Relaxed structures: Au3Ag2In

One point defect at a time was put into Au3Ag2In: Ag vacancy; In-on-Ag antisite; Au-on-Ag antisite. The perfect cell has 24 atoms. Its lattice was held, and the atoms relaxed.

Au3Ag2In (Pmmn), relaxed in PBEsol:
{"group": "Pmmn", "origin": 2, "cell": {"a": 4.776, "b": 8.612, "c": 5.095}, "sites": [["Ag", "4e", 0.25, 0.0839, 0.0952], ["Au", "2a", 0.25, 0.25, 0.5974], ["Au", "4e", 0.25, 0.5815, 0.5931], ["In", "2b", 0.25, 0.75, 0.0907]]}

A neutral Ag vacancy in Au3Ag2In (Pmmn), 24-atom cell, relaxed in r2SCAN:
23
Lattice="-4.8523 0 -5.144 4.8523 0 -5.144 0 -8.6708 0" pbc="T T T"
Au 0.007 -0.006 -8.258
Au 0.049 -5.797 -8.232
Au 0.009 -2.9 -8.201
Au 2.426 -7.161 -7.302
Au -2.426 -7.161 -7.168
Au 2.426 -4.322 -7.172
Au -2.426 -1.436 -7.224
Au 2.426 -1.442 -7.226
Au -2.426 -4.336 -7.145
Ag 0.027 -7.246 -5.669
Ag -0.015 -1.47 -5.651
In -0.071 -4.403 -5.59
In -2.426 -8.51 -4.673
In 2.426 -0.008 -4.666
Ag 2.426 -5.787 -4.62
Ag -2.426 -2.899 -4.624
Ag 2.426 -2.899 -4.636
Au -0.049 -5.797 -3.088
Au -0.009 -2.9 -3.057
Au -0.007 -0.006 -3.114
Ag -0.027 -7.246 -0.525
Ag 0.015 -1.47 -0.507
In 0.071 -4.403 -0.446

A neutral Ag vacancy in Au3Ag2In (Pmmn), 24-atom cell, relaxed in PBEsol:
23
Lattice="-4.7759 0 -5.0947 4.7759 0 -5.0947 0 -8.6119 0" pbc="T T T"
Au 0.04 -5.759 -8.135
Au 0.004 -2.87 -8.109
Au 0.001 0 -8.138
Au 2.388 -7.122 -7.225
Au 2.388 -4.301 -7.152
Au -2.388 -1.436 -7.165
Au 2.388 -1.443 -7.176
Au -2.388 -7.116 -7.13
Au -2.388 -4.305 -7.131
Ag 0.015 -7.192 -5.591
Ag -0.016 -1.453 -5.575
In -0.071 -4.368 -5.527
In -2.388 -8.466 -4.637
Ag 2.388 -5.742 -4.603
Ag -2.388 -2.889 -4.599
Ag 2.388 -2.88 -4.62
In 2.388 -0.009 -4.638
Au -0.04 -5.759 -3.04
Au -0.004 -2.87 -3.015
Au -0.001 0 -3.044
Ag -0.015 -7.192 -0.496
Ag 0.016 -1.453 -0.481
In 0.071 -4.368 -0.433

A neutral In-on-Ag antisite in Au3Ag2In (Pmmn), 24-atom cell, relaxed in r2SCAN:
24
Lattice="-4.8523 0 -5.144 4.8523 0 -5.144 0 -8.6708 0" pbc="T T T"
Au -0.009 -8.664 -8.232
Au -0.028 -5.783 -8.218
Au -0.015 -2.864 -8.21
Au -2.426 -7.233 -7.204
Au 2.426 -7.245 -7.206
Au -2.426 -4.342 -7.173
Au 2.426 -4.336 -7.212
Au -2.426 -1.468 -7.237
Au 2.426 -1.467 -7.235
In 0.071 -4.294 -5.653
Ag 0.018 -7.223 -5.648
Ag 0.006 -1.426 -5.641
In 2.426 -8.669 -4.656
Ag -2.426 -2.915 -4.657
In -2.426 -0.096 -4.668
In -2.426 -5.787 -4.59
Ag 2.426 -5.774 -4.633
Ag 2.426 -2.881 -4.642
Au 0.009 -8.664 -3.088
Au 0.028 -5.783 -3.074
Au 0.015 -2.864 -3.066
Ag -0.018 -7.223 -0.504
In -0.071 -4.294 -0.509
Ag -0.006 -1.426 -0.497

A neutral In-on-Ag antisite in Au3Ag2In (Pmmn), 24-atom cell, relaxed in PBEsol:
24
Lattice="-4.7759 0 -5.0947 4.7759 0 -5.0947 0 -8.6119 0" pbc="T T T"
Au -0.004 -8.605 -8.121
Au -0.025 -5.751 -8.121
Au -0.008 -2.841 -8.124
Au -2.388 -7.181 -7.15
Au 2.388 -4.305 -7.17
Au -2.388 -1.46 -7.181
Au 2.388 -1.46 -7.175
Au 2.388 -7.185 -7.147
Au -2.388 -4.307 -7.143
Ag 0.012 -7.174 -5.573
In 0.072 -4.262 -5.588
Ag 0.006 -1.416 -5.574
In 2.388 -8.609 -4.623
In -2.388 -5.753 -4.572
Ag 2.388 -5.733 -4.603
Ag -2.388 -2.903 -4.633
Ag 2.388 -2.856 -4.611
In -2.388 -0.103 -4.632
Au 0.004 -8.605 -3.027
Au 0.025 -5.751 -3.026
Au 0.008 -2.841 -3.029
Ag -0.012 -7.174 -0.478
In -0.072 -4.262 -0.493
Ag -0.006 -1.416 -0.479

A neutral Au-on-Ag antisite in Au3Ag2In (Pmmn), 24-atom cell, relaxed in r2SCAN:
24
Lattice="-4.8523 0 -5.144 4.8523 0 -5.144 0 -8.6708 0" pbc="T T T"
Au -0.003 -5.799 -8.202
Au -0.005 -2.884 -8.199
Au 0.002 -0.01 -8.249
Au -2.426 -7.217 -7.265
Au 2.426 -7.207 -7.207
Au -2.426 -4.316 -7.217
Au 2.426 -4.331 -7.171
Au 2.426 -1.451 -7.219
Au -2.426 -1.443 -7.207
Ag 0.001 -7.241 -5.655
In -0.02 -4.346 -5.615
Ag -0.004 -1.449 -5.643
In 2.426 -8.668 -4.67
In -2.426 -8.646 -4.656
Au -2.426 -5.776 -4.664
Ag 2.426 -5.765 -4.647
Ag -2.426 -2.885 -4.626
Ag 2.426 -2.885 -4.643
Au 0.003 -5.799 -3.058
Au 0.005 -2.884 -3.055
Au -0.002 -0.01 -3.106
Ag -0.001 -7.241 -0.511
In 0.02 -4.346 -0.471
Ag 0.004 -1.449 -0.499

A neutral Au-on-Ag antisite in Au3Ag2In (Pmmn), 24-atom cell, relaxed in PBEsol:
24
Lattice="-4.7759 0 -5.0947 4.7759 0 -5.0947 0 -8.6119 0" pbc="T T T"
Au -0.004 -5.761 -8.111
Au -0.004 -2.856 -8.11
Au 0.001 -0.006 -8.135
Au -2.388 -7.164 -7.194
Au 2.388 -7.158 -7.156
Au -2.388 -4.295 -7.175
Au -2.388 -1.444 -7.158
Au 2.388 -1.45 -7.165
Au 2.388 -4.305 -7.142
Ag 0.002 -7.188 -5.58
In -0.012 -4.31 -5.554
Ag -0.003 -1.434 -5.573
In -2.388 -8.598 -4.625
Au -2.388 -5.735 -4.629
Ag 2.388 -5.73 -4.618
Ag -2.388 -2.868 -4.605
Ag 2.388 -2.871 -4.616
In 2.388 0 -4.634
Au 0.004 -5.761 -3.017
Au 0.004 -2.856 -3.015
Au -0.001 -0.006 -3.04
Ag -0.002 -7.188 -0.486
In 0.012 -4.31 -0.459
Ag 0.003 -1.434 -0.478
